Relaxed structures: Ga3Al5As8

One point defect at a time was put into Ga3Al5As8: As-on-Ga antisite (site 2 of 2); Ga interstitial. The perfect cell has 64 atoms. Its lattice was held, and the atoms relaxed.

Ga3Al5As8 (Cm), relaxed in r2SCAN:
{"group": "Cm", "cell": {"a": 13.9, "b": 8.026, "c": 6.95, "beta": 109.48}, "sites": [["Al", "2a", 0.0004, 0, 0.0006], ["Al", "2a", 0.0004, 0.5, 0.0003], ["Al", "2a", 0.2495, 0.5, 0.4998], ["Al", "4b", 0.0002, 0.2502, 0.5], ["As", "2a", 0.0622, 0, 0.375], ["As", "2a", 0.0623, 0.5, 0.3749], ["As", "2a", 0.3127, 0.5, 0.875], ["As", "2a", 0.3128, 0, 0.8749], ["As", "4b", 0.0622, 0.25, 0.8748], ["As", "4b", 0.3126, 0.2503, 0.3754], ["Ga", "2a", 0.2498, 0, 0.4995], ["Ga", "4b", 0.2498, 0.2498, 0.9999]]}

Ga3Al5As8 (Cm), relaxed in PBEsol:
{"group": "Cm", "cell": {"a": 13.888, "b": 8.019, "c": 6.943, "beta": 109.48}, "sites": [["Al", "2a", 0.0003, 0, 0.0005], ["Al", "2a", 0.0004, 0.5, 0.0002], ["Al", "2a", 0.2496, 0.5, 0.4998], ["Al", "4b", 0.0002, 0.2502, 0.5], ["As", "2a", 0.0623, 0.5, 0.3749], ["As", "2a", 0.0624, 0, 0.3751], ["As", "2a", 0.3126, 0.5, 0.8754], ["As", "2a", 0.3127, 0, 0.8746], ["As", "4b", 0.0624, 0.2499, 0.8749], ["As", "4b", 0.3125, 0.25, 0.3751], ["Ga", "2a", 0.2498, 0, 0.4996], ["Ga", "4b", 0.2499, 0.2497, 0.9999]]}

A neutral As-on-Ga antisite (site 2 of 2) in Ga3Al5As8 (Cm), 64-atom cell, relaxed in r2SCAN:
64
Lattice="-2.317 8.0257 6.5522 -2.317 -8.0257 6.5522 13.8998 0 -0.0007" pbc="T T T"
Al 6.958 0 0.002
As 3.554 -2.119 2.408
As -0.164 0 2.413
As 3.554 2.119 2.408
As 10.406 -2.018 2.461
As 6.953 0 2.456
As 10.406 2.018 2.461
Al 5.831 -2.018 3.279
Al 12.711 -2.029 3.281
As 2.31 0 3.258
Al 9.264 0 3.274
Al 5.831 2.018 3.279
Al 12.711 2.029 3.281
As -1.161 -6.019 5.734
As 5.787 -6.018 5.732
As 2.327 -3.998 5.723
As 9.271 -4.017 5.731
As -1.167 -2.008 5.737
As 5.793 -2.007 5.732
As 9.272 0 5.731
As -1.167 2.008 5.737
As 5.793 2.007 5.732
As 2.327 3.998 5.723
As 9.271 4.017 5.731
As -1.161 6.019 5.734
As 5.787 6.018 5.732
As 2.316 0 5.847
Ga 1.166 -6.012 6.519
Ga 1.166 6.012 6.519
Ga 8.105 -6.017 6.554
Al -2.315 -4.015 6.558
Al 4.641 -4.011 6.556
Ga 1.141 -2.024 6.575
Ga 8.112 -2.009 6.552
Al -2.315 0 6.561
Al 4.657 0 6.567
Ga 1.141 2.024 6.575
Ga 8.112 2.009 6.552
Al -2.315 4.015 6.558
Al 4.641 4.011 6.556
Ga 8.105 6.017 6.554
As -2.321 -4.015 9.012
As 4.641 -3.996 9.008
As 1.152 -2.007 9.027
As 8.118 -1.997 9.01
As -2.319 0 9.012
As 4.633 0 9.016
As 1.152 2.007 9.027
As 8.118 1.997 9.01
As -2.321 4.015 9.012
As 4.641 3.996 9.008
Al -0.011 -4.002 9.827
Ga 6.948 -3.994 9.823
Al -3.468 -2.006 9.829
Al 3.474 -2.003 9.83
Ga -0.001 0 9.824
Al 6.943 0 9.822
Al -3.468 2.006 9.829
Al 3.474 2.003 9.83
Al -0.011 4.002 9.827
Ga 6.948 3.994 9.823
As 0.007 0 12.281
As 6.941 0 12.273
Al 9.253 0 13.086

A neutral As-on-Ga antisite (site 2 of 2) in Ga3Al5As8 (Cm), 64-atom cell, relaxed in PBEsol:
64
Lattice="-2.3151 8.0186 6.546 -2.3151 -8.0186 6.546 13.8884 0 -0.0008" pbc="T T T"
Al 6.952 0 0.002
As 3.544 -2.106 2.404
As -0.147 0 2.416
As 3.544 2.106 2.404
As 10.4 -2.017 2.457
As 6.948 0 2.454
As 10.4 2.017 2.457
Al 5.824 -2.014 3.277
Al 12.703 -2.028 3.28
As 2.31 0 3.256
Al 9.259 0 3.271
Al 5.824 2.014 3.277
Al 12.703 2.028 3.28
As -1.159 -6.013 5.728
As 5.786 -6.013 5.728
As 2.322 -3.995 5.721
As 9.261 -4.013 5.723
As -1.164 -2.006 5.733
As 5.789 -2.006 5.728
As 9.261 0 5.728
As -1.164 2.006 5.733
As 5.789 2.006 5.728
As 2.322 3.995 5.721
As 9.261 4.013 5.723
As -1.159 6.013 5.728
As 5.786 6.013 5.728
As 2.309 0 5.834
Ga 1.165 -6.009 6.509
Ga 8.1 -6.011 6.548
Ga 8.105 -2.008 6.545
Ga 8.105 2.008 6.545
Ga 1.165 6.009 6.509
Ga 8.1 6.011 6.548
Al -2.315 -4.011 6.551
Al 4.636 -4.009 6.551
Ga 1.141 -2.023 6.57
Al -2.315 0 6.555
Al 4.65 0 6.56
Ga 1.141 2.023 6.57
Al -2.315 4.011 6.551
Al 4.636 4.009 6.551
As -2.32 -4.01 9.003
As 4.637 -3.995 9.001
As 1.15 -2.006 9.018
As 8.11 -1.997 8.999
As -2.314 0 9.005
As 4.627 0 9.007
As 1.15 2.006 9.018
As 8.11 1.997 8.999
As -2.32 4.01 9.003
As 4.637 3.995 9.001
Al -0.011 -4.001 9.819
Ga 6.943 -3.992 9.813
Al -3.467 -2.003 9.819
Al 3.47 -2.003 9.82
Ga 0 0 9.814
Al 6.937 0 9.814
Al -3.467 2.003 9.819
Al 3.47 2.003 9.82
Al -0.011 4.001 9.819
Ga 6.943 3.992 9.813
As 0.007 0 12.266
As 6.935 0 12.266
Al 9.249 0 13.072

A neutral Ga interstitial in Ga3Al5As8 (Cm), 64-atom cell, relaxed in r2SCAN:
65
Lattice="-2.317 8.0257 6.5522 -2.317 -8.0257 6.5522 13.8998 0 -0.0007" pbc="T T T"
As 10.406 -2.032 2.433
As 0.035 0 2.438
As 6.842 0 2.423
As 10.406 2.032 2.433
As 3.467 -2.023 2.459
As 3.467 2.023 2.459
Al -1.093 -2.113 3.224
Al 9.111 0 3.219
Al -1.093 2.113 3.224
Al 5.769 -2.031 3.282
Ga 2.351 0 3.282
Al 5.769 2.031 3.282
Ga 11.545 0 4.087
As -1.164 -6.016 5.744
As 5.787 -6.02 5.728
As 2.329 -4.021 5.731
As 9.273 -4.01 5.726
As -1.13 -2.022 5.747
As 5.781 -2.011 5.732
As 2.337 0 5.733
As -1.13 2.022 5.747
As 5.781 2.011 5.732
As 2.329 4.021 5.731
As 9.273 4.01 5.726
As -1.164 6.016 5.744
As 5.787 6.02 5.728
As 9.235 0 5.752
Ga 8.113 -6.018 6.518
Al 11.579 -4.016 6.537
Al 11.579 4.016 6.537
Ga 8.113 6.018 6.518
Ga 1.162 -6.018 6.552
Al 4.636 -4.018 6.553
Ga 1.201 -2.01 6.565
Ga 8.093 -2.031 6.561
Al 4.643 0 6.555
Ga 1.201 2.01 6.565
Ga 8.093 2.031 6.561
Al 4.636 4.018 6.553
Ga 1.162 6.018 6.552
Al -2.319 0 6.692
As 4.615 -4.009 9.004
As -2.279 -3.935 8.983
As 1.174 -1.998 9.021
As 8.106 -1.999 9.016
As 4.641 0 9.006
As 1.174 1.998 9.021
As 8.106 1.999 9.016
As -2.279 3.935 8.983
As 4.615 4.009 9.004
As -2.318 0 9.102
Al 0.018 -3.996 9.836
Ga 6.926 -3.989 9.828
Al 3.484 -1.996 9.828
Ga 0.023 0 9.85
Al 6.945 0 9.828
Al 3.484 1.996 9.828
Al 0.018 3.996 9.836
Ga 6.926 3.989 9.828
Al 10.403 -2.003 9.852
Al 10.403 2.003 9.852
As 0 0 12.292
As 6.96 0 12.277
Al 2.312 0 13.077
Al 9.268 0 13.086

A neutral Ga interstitial in Ga3Al5As8 (Cm), 64-atom cell, relaxed in PBEsol:
65
Lattice="-2.3151 8.0186 6.546 -2.3151 -8.0186 6.546 13.8884 0 -0.0008" pbc="T T T"
As 10.402 -2.027 2.437
As 0.029 0 2.443
As 6.825 0 2.416
As 10.402 2.027 2.437
As 3.459 -2.017 2.455
As 3.459 2.017 2.455
Al -1.082 -2.129 3.208
Al 9.095 0 3.217
Al -1.082 2.129 3.208
Al 5.761 -2.031 3.279
Ga 2.343 0 3.282
Al 5.761 2.031 3.279
Ga 11.555 0 4.084
As -1.162 -6.009 5.746
As 5.784 -6.013 5.723
As 2.322 -4.016 5.729
As 9.261 -4.008 5.718
As -1.129 -2.008 5.732
As 5.779 -2.008 5.727
As 2.333 0 5.727
As 9.235 0 5.744
As -1.129 2.008 5.732
As 5.779 2.008 5.727
As 2.322 4.016 5.729
As 9.261 4.008 5.718
As -1.162 6.009 5.746
As 5.784 6.013 5.723
Ga 1.163 -6.013 6.545
Ga 8.105 -6.013 6.517
Al 4.63 -4.013 6.547
Al 11.567 -4.004 6.521
Ga 8.089 -2.027 6.55
Al 4.638 0 6.548
Ga 8.089 2.027 6.55
Al 4.63 4.013 6.547
Al 11.567 4.004 6.521
Ga 1.163 6.013 6.545
Ga 8.105 6.013 6.517
Ga 1.198 -2.004 6.556
Ga 1.198 2.004 6.556
Al -2.323 0 6.706
As 4.615 -4.006 8.996
As -2.267 -3.911 8.965
As 1.173 -1.993 9.009
As 8.096 -2.001 9.003
As 4.638 0 8.996
As 1.173 1.993 9.009
As 8.096 2.001 9.003
As -2.267 3.911 8.965
As 4.615 4.006 8.996
As -2.313 0 9.115
Al 0.022 -3.991 9.83
Ga 6.92 -3.989 9.818
Al 3.484 -1.994 9.818
Al 10.388 -1.999 9.849
Ga 0.027 0 9.846
Al 6.939 0 9.821
Al 3.484 1.994 9.818
Al 10.388 1.999 9.849
Al 0.022 3.991 9.83
Ga 6.92 3.989 9.818
As -0.001 0 12.282
As 6.948 0 12.269
Al 2.31 0 13.062
Al 9.253 0 13.078
